Tetragonal IrIn2 from first principles

IrIn2 was built from PdIn2 (P4/mmm) by replacing Pd by Ir.

Our DFT code relaxed the cell in r2SCAN, with our DFT code's soft PAW datasets, plane waves to 500 eV, Gaussian smearing of 0.1 eV. A copy was also relaxed with PBEsol (our DFT code).

Computing times, on virtual CPUs of a shared AMD EPYC server
Method | k-points | One run
r2SCAN (our DFT code) | 12×12×6 | 24 s on 1 CPU
PBEsol (our DFT code) | 12×12×6 | 19 s on 1 CPU
r2SCAN-L (VASP) | 12×12×6 | not given
LAK (VASP) | 12×12×6 | not given
HSE06 (our DFT code) | 10×10×5 | 30 s on 2 CPUs
RPA@r2SCAN (VASP) | n/a | not given
One run is the wall time to compute the 3-atom cell from scratch, at fixed geometry with those k-points, plus any analysis of its bands, orbitals and charges, which differs between methods. The RPA's time for a cell covers about twenty starts of its program, on the primitive cell and several k-meshes, which count as one run.

The plasma energy is the unscreened one, from the bands' slopes on the Fermi surface, which was sampled on a fine grid of its own, and not on the k-mesh. It is not the plasmon's energy, which is shifted by transitions between bands. Among metals that have been measured, Drude fits to optical data mostly come within 10% of such values for simple and noble metals. They are up to about 40% lower for transition metals and their compounds, and lower still for strongly correlated ones. The mean over directions is a root mean square. Spin-orbit coupling can matter with Ir: in tests on metals with 5d elements, it lowered the plasma energy by 5% typically and 17% at most. The resistivity is only the part that phonons cause in a perfect, ordered crystal, by the Boltzmann equation with harmonic phonons and no thermal expansion. In tests, half of 74 compounds measured 1.1 to 2 times r2SCAN's value, or 1.2 to 2.1 times PBEsol's, in part from their defects. A quarter measured more, carbides often several times as much, and a few about a third less than was computed. Spin-orbit coupling is left out, and can matter with Ir: in tests with Ta, W, Re, Ir and Pt, leaving it out put the resistivity 4 to 36% low. The mean over directions is the inverse of the mean conductivity, and is near a polycrystal's value.

Method | Formation energy (eV/atom) | Volume per atom (Å³) | Resistivity from phonons at 300 K (mean over directions), in μΩ cm | Drude plasma energy (mean over directions), in eV
r2SCAN | −0.209 | 20.38 | 9.9 | 5.16
PBEsol | −0.105 | 19.98 | 10.1 | 5.15

It has no band gap in r2SCAN, and the states at the Fermi level are mainly In p and Ir d. It has none in HSE06 either.

At 0 K, r2SCAN finds no imaginary vibration in a supercell of 96 atoms. The RPA's numerical error is about 5 meV per atom in a crystal with a clear gap and 15 in one without, or at times three times that, so it doesn't resolve smaller differences. In RPA@r2SCAN (VASP), at the r2SCAN geometry, this crystal's formation energy from the elements is −0.201 eV/atom.

data_IrIn2
_symmetry_space_group_name_H-M 'P4/mmm'
_symmetry_Int_Tables_number 123
_cell_length_a 3.117
_cell_length_b 3.117
_cell_length_c 6.295
_cell_angle_alpha 90
_cell_angle_beta 90
_cell_angle_gamma 90
loop_
_atom_site_label
_atom_site_fract_x
_atom_site_fract_y
_atom_site_fract_z
Ir1 0 0 0
In1 0.5 0.5 0.2732